Relaxed structures: Mg2ZnPAs

In Mg2ZnPAs, every Zn atom was replaced by Be, Cu, Cd or Hg. Each began in the structure of Mg2ZnPAs, and the atoms and the lattice relaxed within its symmetry.

Mg2CdPAs (P3m1), held on the lattice of Mg2ZnPAs, relaxed in PBE (VASP):
{"group": "P3m1", "cell": {"a": 4.118, "c": 6.651}, "sites": [["As", "1c", "2/3", "1/3", 0.2096], ["Cd", "1b", "1/3", "2/3", 0.3774], ["Mg", "1a", 0, 0, 0.9913], ["Mg", "1c", "2/3", "1/3", 0.6451], ["P", "1b", "1/3", "2/3", 0.7765]]}
